Relaxed structures: Ag2InGaSe4

Films of Ag2InGaSe4 with (100) faces were cut to different thicknesses. Each has the bulk's composition, and bare surfaces. The in-plane lattice was held at the bulk's, and all atoms relaxed.

The (100) surface of Ag2InGaSe4 (I-4), 6.0 Å film, relaxed in r2SCAN:
16
Lattice="11.4498 0 0 0 6.0802 0 0 0 18.8332" pbc="T T F"
Se 10.498 1.649 6.342
Se 1.89 4.337 6.578
Ga 0.166 3.318 7.662
Ag 1.83 0.191 8.149
In 9.193 0.457 8.083
Ag 5.55 3.131 8.648
Se 6.852 1.008 9.007
Se 9.821 4.248 9.106
Se 4.096 4.873 9.727
Se 1.127 2.033 9.826
Ag 11.275 5.989 10.185
Ag 7.555 2.849 10.684
In 3.468 2.583 10.75
Ga 5.891 5.802 11.171
Se 7.615 4.783 12.256
Se 4.773 1.391 12.491

The (100) surface of Ag2InGaSe4 (I-4), 6.0 Å film, relaxed in PBEsol:
16
Lattice="11.5097 0 0 0 5.9845 0 0 0 18.8332" pbc="T T F"
Se 10.519 1.696 6.369
Se 1.864 4.381 6.646
Ga 0.173 3.298 7.732
In 9.272 0.482 8.129
Ag 1.928 0.172 8.366
Ag 5.536 3.012 8.622
Se 6.864 0.943 8.955
Se 9.883 4.188 9.21
Se 4.129 4.789 9.624
Se 1.109 2.049 9.879
Ag 11.29 5.965 10.211
Ag 7.683 2.82 10.467
In 3.517 2.51 10.704
Ga 5.928 5.679 11.102
Se 7.618 4.595 12.188
Se 4.764 1.296 12.464

The (100) surface of Ag2InGaSe4 (I-4), 9.0 Å film, relaxed in r2SCAN:
24
Lattice="11.4498 0 0 0 6.0802 0 0 0 21.825" pbc="T T F"
Se 1.602 4.156 6.164
Se 10.026 1.794 6.395
Ga 0.195 3.102 7.612
Ag 1.981 5.923 7.815
In 9.454 0.297 8.244
Ag 5.898 3.167 8.965
Se 10.104 4.246 9.349
Se 7.161 1.104 9.352
Se 1.269 1.672 9.361
Se 4.163 4.83 9.459
Ga 5.653 0 10.913
Ag 11.277 0 10.913
In 2.852 3.04 10.913
Ag 8.185 3.04 10.913
Se 4.163 1.251 12.366
Se 10.104 1.834 12.476
Se 1.269 4.408 12.464
Se 7.161 4.976 12.473
Ag 5.898 2.913 12.86
In 9.454 5.783 13.582
Ag 1.981 0.158 14.01
Ga 0.195 2.978 14.213
Se 10.026 4.286 15.43
Se 1.602 1.924 15.661

The (100) surface of Ag2InGaSe4 (I-4), 9.0 Å film, relaxed in PBEsol:
24
Lattice="11.5097 0 0 0 5.9845 0 0 0 21.825" pbc="T T F"
Se 1.672 4.068 6.217
Se 10.077 1.758 6.485
Ga 0.21 3.059 7.651
Ag 1.981 5.79 7.889
In 9.565 0.362 8.433
Ag 5.929 3.167 9.093
Se 7.176 1.102 9.357
Se 1.257 1.607 9.405
Se 10.158 4.13 9.417
Se 4.143 4.779 9.418
Ga 5.653 0 10.913
Ag 11.279 0 10.913
In 2.883 2.992 10.913
Ag 8.209 2.992 10.913
Se 4.143 1.206 12.407
Se 10.158 1.854 12.408
Se 1.257 4.377 12.42
Se 7.176 4.882 12.468
Ag 5.929 2.818 12.732
In 9.565 5.623 13.392
Ag 1.981 0.194 13.936
Ga 0.21 2.926 14.174
Se 10.077 4.227 15.34
Se 1.672 1.916 15.608

The (100) surface of Ag2InGaSe4 (I-4), 12.0 Å film, relaxed in r2SCAN:
32
Lattice="11.4498 0 0 0 6.0802 0 0 0 24.8169" pbc="T T F"
Se 1.634 4.165 6.131
Se 10.065 1.703 6.37
Ga 0.187 3.104 7.526
Ag 1.974 5.912 7.814
In 9.409 0.323 8.291
Ag 5.957 3.212 9.117
Se 10.08 4.19 9.249
Se 1.297 1.717 9.321
Se 7.093 1.031 9.358
Se 4.178 4.892 9.502
Ag 11.381 5.976 10.661
Ag 8.352 2.873 10.854
In 2.884 3.054 10.863
Ga 5.664 6.035 11.045
Se 4.37 1.522 12.379
Se 10.095 1.518 12.438
Se 1.347 4.511 12.433
Se 7.072 4.609 12.384
Ga 11.389 3.085 13.772
Ag 2.627 0.167 13.963
In 8.609 6.066 13.953
Ag 5.656 3.144 14.156
Se 9.903 4.228 15.315
Se 7.021 1.323 15.496
Se 1.368 2.009 15.459
Se 4.355 4.931 15.568
Ag 0.232 5.908 15.7
In 3.684 2.717 16.526
Ag 7.699 3.208 17.003
Ga 5.912 6.016 17.291
Se 4.34 1.337 18.447
Se 7.359 4.955 18.686

The (100) surface of Ag2InGaSe4 (I-4), 12.0 Å film, relaxed in PBEsol:
32
Lattice="11.5097 0 0 0 5.9845 0 0 0 24.8169" pbc="T T F"
Se 1.726 4.13 6.228
Se 10.12 1.687 6.515
Ga 0.208 3.105 7.581
Ag 1.995 5.806 7.959
In 9.534 0.459 8.57
Ag 5.952 3.175 9.248
Se 7.041 0.982 9.323
Se 10.177 4.129 9.346
Se 1.279 1.697 9.397
Se 4.171 4.84 9.51
Ag 8.392 2.783 10.737
Ag 11.446 5.896 10.75
In 2.892 3.031 10.912
Ga 5.674 5.933 11.087
Se 7.131 4.461 12.335
Se 4.339 1.479 12.444
Se 10.094 1.513 12.373
Se 1.376 4.516 12.482
Ga 11.429 3.044 13.73
In 8.647 5.945 13.905
Ag 2.637 0.209 14.079
Ag 5.691 3.081 14.067
Se 9.925 4.137 15.307
Se 7.034 1.295 15.42
Se 1.286 2.01 15.494
Se 4.422 4.848 15.471
Ag 0.198 5.801 15.569
In 3.779 2.533 16.247
Ag 7.75 3.171 16.858
Ga 5.963 5.872 17.236
Se 4.365 1.305 18.302
Se 7.481 4.847 18.589

The (100) surface of Ag2InGaSe4 (I-4), 15.0 Å film, relaxed in r2SCAN:
40
Lattice="11.4498 0 0 0 6.0802 0 0 0 27.8087" pbc="T T F"
Se 1.695 4.15 6.141
Se 10.064 1.787 6.366
Ga 0.228 3.122 7.546
Ag 1.984 5.944 7.787
In 9.432 0.346 8.249
Ag 5.889 3.186 9.024
Se 7.069 1.028 9.241
Se 1.26 1.69 9.342
Se 10.164 4.268 9.278
Se 4.14 4.872 9.481
Ag 8.343 2.888 10.675
In 2.83 3.058 10.874
Ag 11.343 6.035 10.856
Ga 5.669 6.042 10.954
Se 4.391 1.502 12.302
Se 7.132 4.659 12.28
Se 10.013 1.652 12.464
Se 1.335 4.465 12.508
Ag 2.897 0 13.904
In 8.622 0 13.904
Ag 5.832 3.04 13.904
Ga 11.412 3.04 13.904
Se 1.335 1.615 15.301
Se 10.013 4.428 15.345
Se 7.132 1.422 15.529
Se 4.391 4.578 15.506
Ga 5.669 0.038 16.854
In 2.83 3.022 16.935
Ag 11.343 0.045 16.953
Ag 8.343 3.192 17.133
Se 4.14 1.208 18.328
Se 10.164 1.812 18.531
Se 1.26 4.39 18.467
Se 7.069 5.052 18.568
Ag 5.889 2.894 18.784
In 9.432 5.735 19.56
Ag 1.984 0.137 20.022
Ga 0.228 2.958 20.263
Se 10.064 4.294 21.443
Se 1.695 1.93 21.668

The (100) surface of Ag2InGaSe4 (I-4), 15.0 Å film, relaxed in PBEsol:
40
Lattice="11.5097 0 0 0 5.9845 0 0 0 27.8087" pbc="T T F"
Se 1.789 4.085 6.25
Se 10.134 1.729 6.53
Ga 0.253 3.098 7.614
Ag 1.999 5.81 7.94
In 9.555 0.472 8.57
Ag 5.923 3.171 9.207
Se 7.038 0.992 9.253
Se 1.257 1.648 9.431
Se 10.228 4.164 9.377
Se 4.135 4.815 9.524
Ag 8.392 2.792 10.651
In 2.853 3.009 10.946
Ag 11.361 5.947 10.892
Ga 5.68 5.95 11.024
Se 7.191 4.533 12.273
Se 4.404 1.482 12.409
Se 10.036 1.63 12.444
Se 1.312 4.441 12.52
Ag 2.871 0 13.904
In 8.643 0 13.904
Ag 5.906 2.992 13.904
Ga 11.455 2.992 13.904
Se 1.312 1.543 15.289
Se 10.036 4.354 15.364
Se 4.404 4.503 15.4
Se 7.191 1.452 15.536
Ga 5.68 0.034 16.785
Ag 11.361 0.037 16.916
In 2.853 2.975 16.863
Ag 8.392 3.192 17.158
Se 4.135 1.17 18.285
Se 10.228 1.821 18.432
Se 1.257 4.336 18.378
Ag 5.923 2.813 18.601
Se 7.038 4.992 18.556
In 9.555 5.513 19.238
Ag 1.999 0.174 19.869
Ga 0.253 2.887 20.195
Se 10.134 4.256 21.278
Se 1.789 1.9 21.559
